Relaxed structures: Y5AgZn2

In Y5AgZn2, one Y atom in 20 (15-fold site) was replaced by Ca, La or Lu. All runs used one cell of 32 atoms, in which the atoms and the lattice relaxed.

Y5AgZn2 (Fmmm), relaxed in r2SCAN:
{"group": "Fmmm", "cell": {"a": 10.431, "b": 10.432, "c": 15.312}, "sites": [["Ag", "8f", 0.25, 0.25, 0.25], ["Y", "8e", 0.25, 0.25, 0], ["Y", "16m", 0, 0.1678, 0.351], ["Y", "16n", 0.168, 0, 0.1489], ["Zn", "8g", 0.1203, 0, 0.5], ["Zn", "8h", 0, 0.1202, 0]]}

Y5AgZn2 (Fmmm), relaxed in PBEsol:
{"group": "Fmmm", "cell": {"a": 10.264, "b": 10.265, "c": 15.142}, "sites": [["Ag", "8f", 0.25, 0.25, 0.25], ["Y", "8e", 0.25, 0.25, 0], ["Y", "16m", 0, 0.168, 0.1496], ["Y", "16n", 0.1679, 0, 0.3504], ["Zn", "8g", 0.1211, 0, 0], ["Zn", "8h", 0, 0.1211, 0.5]]}

Y5AgZn2 (Fmmm), relaxed in HSE06:
{"group": "Fmmm", "cell": {"a": 10.465, "b": 10.467, "c": 15.515}, "sites": [["Ag", "8f", 0.25, 0.25, 0.25], ["Y", "8e", 0.25, 0.25, 0], ["Y", "16m", 0, 0.1683, 0.1496], ["Y", "16n", 0.1681, 0, 0.3504], ["Zn", "8g", 0.1209, 0, 0], ["Zn", "8h", 0, 0.1209, 0.5]]}

Y5AgZn2 (Fmmm), relaxed in HSE12:
{"group": "Fmmm", "cell": {"a": 10.468, "b": 10.469, "c": 15.549}, "sites": [["Ag", "8f", 0.25, 0.25, 0.25], ["Y", "8e", 0.25, 0.25, 0], ["Y", "16m", 0, 0.1684, 0.1496], ["Y", "16n", 0.1682, 0, 0.3504], ["Zn", "8g", 0.1207, 0, 0], ["Zn", "8h", 0, 0.1208, 0.5]]}

Ca substituting for Y (15-fold site) in Y5AgZn2 (Fmmm), 1 in 20, relaxed in r2SCAN:
32
Lattice="-3.689 3.6875 7.6654 3.6875 -3.689 7.6654 7.4019 7.4019 -0.0014" pbc="T T T"
Y 2.453 1.21 2.276
Y 4.982 6.169 2.284
Ag 0.007 0.01 3.836
Ag 3.722 3.687 3.853
Y 2.441 -1.247 5.367
Y 4.93 1.242 5.359
Y 1.256 2.451 5.391
Y 6.144 4.947 5.385
Y 2.476 6.164 5.415
Y 4.955 8.643 5.375
Zn 4.564 -0.899 7.646
Zn 2.789 0.876 7.646
Y 0 0.007 7.662
Y 7.366 0.014 7.677
Zn -0.885 2.803 7.652
Zn 6.528 2.839 7.65
Y -3.681 3.688 7.662
Y 3.702 3.678 7.677
Zn 0.894 4.582 7.663
Zn 8.295 4.607 7.666
Zn 4.598 6.496 7.669
Zn 2.808 8.286 7.669
Y 2.442 -1.246 9.935
Y 1.209 2.452 9.941
Y 6.168 4.981 9.95
Y 2.466 6.155 9.922
Y 4.945 8.633 9.944
Ca 4.939 1.25 9.975
Ag 0.009 0.006 11.502
Ag 3.686 3.721 11.518
Y 2.451 1.255 13.057
Y 4.946 6.143 13.05

Ca substituting for Y (15-fold site) in Y5AgZn2 (Fmmm), 1 in 20, relaxed in PBEsol:
32
Lattice="-3.6278 3.632 7.5774 3.632 -3.6278 7.5774 7.287 7.287 0.004" pbc="T T T"
Y 2.417 1.193 2.263
Y 4.904 6.073 2.272
Ag 0.007 0.012 3.793
Ag 3.664 3.633 3.812
Y 2.408 -1.222 5.298
Y 4.856 1.226 5.295
Y 1.238 2.416 5.321
Y 6.053 4.873 5.316
Y 2.44 6.07 5.343
Y 4.879 8.509 5.308
Zn 4.503 -0.89 7.561
Y -0.002 0.01 7.573
Y 7.259 0.015 7.589
Zn 2.74 0.873 7.561
Zn -0.872 2.757 7.565
Zn 6.42 2.79 7.566
Y -3.62 3.628 7.573
Y 3.645 3.63 7.589
Zn 0.89 4.52 7.579
Zn 8.175 4.545 7.58
Zn 4.534 6.392 7.584
Zn 2.762 8.164 7.584
Y 2.402 -1.228 9.829
Y 1.195 2.419 9.84
Y 6.075 4.906 9.85
Y 2.435 6.065 9.825
Y 4.874 8.504 9.846
Ca 4.862 1.232 9.866
Ag 0.014 0.009 11.37
Ag 3.635 3.667 11.39
Y 2.418 1.24 12.898
Y 4.875 6.055 12.894

Ca substituting for Y (15-fold site) in Y5AgZn2 (Fmmm), 1 in 20, relaxed in HSE06:
32
Lattice="-3.7065 3.7034 7.7638 3.7034 -3.7065 7.7638 7.4271 7.4271 -0.003" pbc="T T T"
Y 2.461 1.213 2.312
Y 5.002 6.188 2.321
Ag 0.008 0.009 3.885
Ag 3.737 3.697 3.907
Y 2.447 -1.257 5.431
Y 4.946 1.241 5.417
Y 1.258 2.455 5.449
Y 6.164 4.964 5.444
Y 4.975 8.68 5.43
Y 2.486 6.191 5.473
Zn 4.586 -0.915 7.745
Zn 2.79 0.881 7.745
Zn -0.896 2.809 7.75
Zn 6.544 2.839 7.746
Y -0.001 0.006 7.765
Y 7.398 0.006 7.765
Y -3.699 3.704 7.765
Y 3.711 3.693 7.765
Zn 0.9 4.605 7.761
Zn 8.328 4.623 7.765
Zn 4.616 6.514 7.768
Zn 2.809 8.321 7.768
Y 2.45 -1.255 10.071
Ca 4.957 1.252 10.11
Y 1.211 2.459 10.076
Y 6.186 5 10.085
Y 2.472 6.177 10.058
Y 4.963 8.668 10.081
Ag 0.007 0.007 11.649
Ag 3.695 3.736 11.671
Y 2.454 1.256 13.213
Y 4.963 6.162 13.207

Ca substituting for Y (15-fold site) in Y5AgZn2 (Fmmm), 1 in 20, relaxed in HSE12:
32
Lattice="-3.7098 3.7047 7.778 3.7047 -3.7098 7.778 7.4296 7.4296 -0.005" pbc="T T T"
Y 2.461 1.212 2.316
Y 5.005 6.191 2.323
Ag 0.009 0.008 3.893
Ag 3.738 3.697 3.912
Y 2.445 -1.262 5.442
Y 4.944 1.237 5.425
Y 4.977 8.685 5.437
Y 1.257 2.456 5.458
Y 6.164 4.964 5.453
Y 2.488 6.195 5.483
Zn 4.586 -0.917 7.759
Y -0.002 0.005 7.78
Y 7.399 0.004 7.779
Zn 2.791 0.878 7.759
Zn -0.896 2.811 7.763
Zn 6.546 2.839 7.759
Y -3.702 3.705 7.78
Y 3.712 3.691 7.779
Zn 0.899 4.606 7.774
Zn 8.329 4.622 7.778
Zn 4.615 6.517 7.781
Zn 2.809 8.322 7.781
Y 2.453 -1.255 10.089
Ca 4.959 1.252 10.129
Y 1.21 2.458 10.094
Y 6.189 5.003 10.101
Y 2.471 6.178 10.074
Y 4.963 8.67 10.099
Ag 0.006 0.006 11.671
Ag 3.695 3.736 11.69
Y 2.453 1.255 13.236
Y 4.962 6.161 13.231

La substituting for Y (15-fold site) in Y5AgZn2 (Fmmm), 1 in 20, relaxed in r2SCAN:
32
Lattice="-3.7069 3.6941 7.673 3.6941 -3.7069 7.673 7.3962 7.3962 -0.0122" pbc="T T T"
Y 7.393 7.389 0.012
Y 2.468 1.231 2.268
Y 4.95 6.153 2.274
Ag 0 0.003 3.812
Ag 3.755 3.665 3.894
Y 2.442 -1.258 5.392
Y 4.925 1.224 5.359
Y 1.219 2.41 5.415
Y 6.167 4.957 5.368
Y 2.465 6.165 5.413
Y 4.934 8.635 5.376
Zn 4.57 -0.917 7.644
Zn 2.783 0.87 7.644
Zn 6.527 2.827 7.644
Y 3.708 3.69 7.625
Zn -0.903 2.798 7.674
Zn 0.883 4.583 7.66
Zn 8.289 4.588 7.658
Zn 4.582 6.499 7.661
Y 7.383 7.386 7.685
Zn 2.799 8.282 7.661
Y 2.433 -1.267 9.945
Y 1.225 2.461 9.942
Y 6.146 4.943 9.947
Y 2.449 6.15 9.921
Y 4.934 8.634 9.94
La 4.915 1.215 10.031
Ag -0.004 -0.006 11.486
Ag 3.658 3.749 11.567
Y 4.951 6.161 13.041
Y 2.403 1.213 13.088
Y 3.683 3.702 15.298

La substituting for Y (15-fold site) in Y5AgZn2 (Fmmm), 1 in 20, relaxed in PBEsol:
32
Lattice="-3.6365 3.6448 7.587 3.6448 -3.6365 7.587 7.2728 7.2728 0.0081" pbc="T T T"
Y 7.273 7.265 0.031
Y 2.425 1.212 2.262
Y 4.863 6.047 2.274
Ag 0.005 0.01 3.772
Ag 3.697 3.61 3.853
Y 2.41 -1.23 5.32
Y 4.854 1.213 5.308
Y 1.214 2.387 5.343
Y 6.074 4.886 5.316
Y 2.431 6.072 5.341
Y 4.864 8.505 5.325
Zn 4.512 -0.899 7.565
Zn 2.742 0.871 7.565
Zn -0.881 2.76 7.591
Zn 6.42 2.779 7.57
Y 3.651 3.643 7.555
Zn 0.884 4.524 7.58
Zn 8.167 4.527 7.594
Zn 4.52 6.398 7.588
Y 7.269 7.277 7.618
Zn 2.757 8.161 7.588
Y 2.407 -1.233 9.841
Y 1.217 2.429 9.849
Y 2.414 6.054 9.832
La 4.846 1.206 9.932
Y 6.051 4.868 9.861
Y 4.856 8.497 9.865
Ag 0.014 0.009 11.359
Ag 3.614 3.701 11.44
Y 2.391 1.218 12.93
Y 4.89 6.078 12.903
Y 3.647 3.655 15.142

La substituting for Y (15-fold site) in Y5AgZn2 (Fmmm), 1 in 20, relaxed in HSE06:
32
Lattice="-3.7193 3.7074 7.7799 3.7074 -3.7193 7.7799 7.4183 7.4183 -0.0115" pbc="T T T"
Y 7.417 7.414 0.012
Y 2.474 1.238 2.312
Y 4.965 6.17 2.315
Ag 0 0 3.864
Ag 3.764 3.679 3.953
Y 4.943 1.229 5.423
Y 6.184 4.975 5.432
Y 4.951 8.664 5.446
Y 2.449 -1.265 5.456
Y 1.222 2.416 5.477
Y 2.47 6.183 5.481
Y 3.717 3.702 7.729
Zn 4.59 -0.923 7.753
Zn 2.791 0.877 7.753
Zn -0.91 2.803 7.78
Zn 6.54 2.827 7.753
Zn 0.89 4.603 7.769
Zn 8.321 4.608 7.761
Zn 4.599 6.515 7.77
Y 7.408 7.411 7.792
Zn 2.802 8.313 7.77
Y 2.433 -1.28 10.094
Y 1.232 2.468 10.092
Y 6.164 4.959 10.095
Y 2.458 6.171 10.075
Y 4.953 8.667 10.085
La 4.934 1.221 10.175
Ag -0.006 -0.006 11.644
Ag 3.673 3.758 11.733
Y 4.969 6.178 13.212
Y 2.41 1.216 13.257
Y 3.696 3.711 15.509

La substituting for Y (15-fold site) in Y5AgZn2 (Fmmm), 1 in 20, relaxed in HSE12:
32
Lattice="-3.7205 3.7061 7.7986 3.7061 -3.7205 7.7986 7.4234 7.4234 -0.0139" pbc="T T T"
Y 7.422 7.419 0.01
Y 2.477 1.24 2.316
Y 4.97 6.174 2.319
Ag 0 -0.002 3.872
Ag 3.766 3.682 3.963
Y 4.944 1.231 5.432
Y 6.187 4.979 5.442
Y 2.447 -1.266 5.469
Y 1.22 2.413 5.49
Y 2.471 6.184 5.496
Y 4.953 8.667 5.459
Y 3.718 3.702 7.745
Zn 4.589 -0.921 7.772
Zn 2.792 0.876 7.772
Zn -0.909 2.804 7.798
Zn 6.543 2.829 7.772
Zn 0.889 4.602 7.785
Zn 8.323 4.61 7.776
Zn 4.601 6.517 7.787
Y 7.412 7.415 7.809
Zn 2.804 8.315 7.787
Y 2.429 -1.284 10.12
Y 1.233 2.469 10.115
Y 6.167 4.963 10.118
Y 2.463 6.176 10.097
Y 4.961 8.674 10.104
La 4.934 1.221 10.201
Ag -0.009 -0.008 11.67
Ag 3.675 3.759 11.761
Y 4.972 6.179 13.241
Y 2.406 1.213 13.289
Y 3.694 3.711 15.544

Lu substituting for Y (15-fold site) in Y5AgZn2 (Fmmm), 1 in 20, relaxed in r2SCAN:
32
Lattice="-3.6828 3.6825 7.6378 3.6825 -3.6828 7.6378 7.37 7.37 -0.0003" pbc="T T T"
Y 3.673 3.685 0.025
Y 2.441 1.241 2.276
Y 4.92 6.134 2.277
Ag 0.002 0.002 3.825
Ag 3.66 3.699 3.783
Y 2.448 -1.235 5.367
Y 4.922 1.239 5.355
Y 1.247 2.458 5.357
Y 6.122 4.915 5.365
Y 2.445 6.128 5.352
Y 4.926 8.609 5.358
Zn 4.573 -0.876 7.649
Y 0 0 7.633
Zn 2.806 0.89 7.649
Zn -0.883 2.799 7.637
Zn 6.473 2.79 7.644
Zn 0.89 4.572 7.639
Zn 8.25 4.568 7.641
Zn 4.571 6.479 7.636
Zn 2.797 8.254 7.636
Y 3.685 3.673 7.663
Y 2.464 -1.219 9.915
Lu 4.925 1.242 9.91
Y 1.241 2.441 9.914
Y 6.134 4.92 9.915
Y 2.451 6.133 9.916
Y 4.922 8.604 9.917
Ag 3.699 3.66 11.42
Ag 0.002 0.002 11.463
Y 2.458 1.247 12.995
Y 4.915 6.122 13.003
Y 0 0 15.271

Lu substituting for Y (15-fold site) in Y5AgZn2 (Fmmm), 1 in 20, relaxed in PBEsol:
32
Lattice="-3.6257 3.623 7.5529 3.623 -3.6257 7.5529 7.257 7.257 -0.0026" pbc="T T T"
Y 3.617 3.629 0.025
Y 2.403 1.22 2.26
Y 4.847 6.043 2.259
Ag 3.606 3.64 3.742
Ag 0.001 0.001 3.783
Y 2.409 -1.215 5.297
Y 4.845 1.221 5.284
Y 1.227 2.419 5.288
Y 6.026 4.837 5.293
Y 2.407 6.031 5.284
Y 4.848 8.473 5.286
Y -0.002 -0.001 7.545
Zn -0.876 2.748 7.55
Zn 4.506 6.371 7.55
Zn 2.747 8.131 7.55
Zn 4.506 -0.871 7.562
Zn 2.754 0.882 7.562
Zn 6.366 2.742 7.559
Y 3.628 3.616 7.578
Zn 0.882 4.506 7.555
Zn 8.128 4.504 7.552
Y 2.422 -1.202 9.814
Lu 4.845 1.221 9.811
Y 1.219 2.402 9.813
Y 6.041 4.846 9.812
Y 2.415 6.039 9.815
Y 4.847 8.472 9.812
Ag -0.001 -0.001 11.336
Ag 3.639 3.604 11.295
Y 2.417 1.225 12.841
Y 4.836 6.025 12.846
Y -0.003 -0.004 15.098

Lu substituting for Y (15-fold site) in Y5AgZn2 (Fmmm), 1 in 20, relaxed in HSE06:
32
Lattice="-3.6959 3.6962 7.7419 3.6962 -3.6959 7.7419 7.398 7.398 0.0003" pbc="T T T"
Y 3.686 3.699 0.021
Y 2.45 1.245 2.316
Y 4.943 6.155 2.319
Ag 3.683 3.709 3.843
Ag 0.003 0.004 3.877
Y 2.453 -1.243 5.431
Y 4.942 1.246 5.415
Y 1.253 2.462 5.422
Y 6.146 4.938 5.429
Y 2.457 6.153 5.421
Y 4.949 8.645 5.421
Zn 4.592 -0.889 7.748
Zn 2.807 0.896 7.748
Zn -0.891 2.805 7.74
Zn 6.497 2.801 7.743
Zn 0.898 4.595 7.742
Zn 8.287 4.591 7.748
Zn 4.593 6.498 7.741
Y 7.395 7.398 7.739
Zn 2.802 8.289 7.741
Y 3.702 11.091 7.739
Y 3.7 3.686 7.763
Y 2.468 -1.228 10.057
Lu 4.945 1.248 10.065
Y 1.245 2.45 10.058
Y 6.155 4.943 10.06
Y 2.458 6.154 10.056
Y 4.943 8.639 10.064
Ag 0.004 0.003 11.619
Ag 3.71 3.683 11.584
Y 2.462 1.253 13.163
Y 4.939 6.146 13.171

Lu substituting for Y (15-fold site) in Y5AgZn2 (Fmmm), 1 in 20, relaxed in HSE12:
32
Lattice="-3.697 3.6976 7.7589 3.6976 -3.697 7.7589 7.3997 7.3997 0.0005" pbc="T T T"
Y 3.686 3.7 0.022
Y 2.449 1.245 2.321
Y 4.945 6.156 2.324
Ag 0.003 0.004 3.886
Ag 3.685 3.71 3.851
Y 2.452 -1.245 5.443
Y 4.943 1.245 5.427
Y 1.254 2.463 5.433
Y 6.147 4.94 5.441
Y 2.459 6.157 5.435
Y 4.952 8.65 5.432
Zn 4.592 -0.889 7.764
Zn 2.808 0.894 7.764
Zn -0.89 2.807 7.758
Zn 6.5 2.802 7.76
Y 3.701 3.686 7.78
Zn 0.898 4.595 7.758
Zn 8.288 4.591 7.766
Zn 4.593 6.501 7.759
Y 7.396 7.4 7.756
Zn 2.804 8.29 7.759
Y 3.703 11.093 7.756
Y 2.469 -1.228 10.077
Lu 4.947 1.25 10.088
Y 1.246 2.45 10.08
Y 6.157 4.946 10.083
Y 2.457 6.154 10.077
Y 4.944 8.641 10.087
Ag 0.004 0.003 11.645
Ag 3.71 3.685 11.61
Y 2.463 1.255 13.192
Y 4.94 6.147 13.2
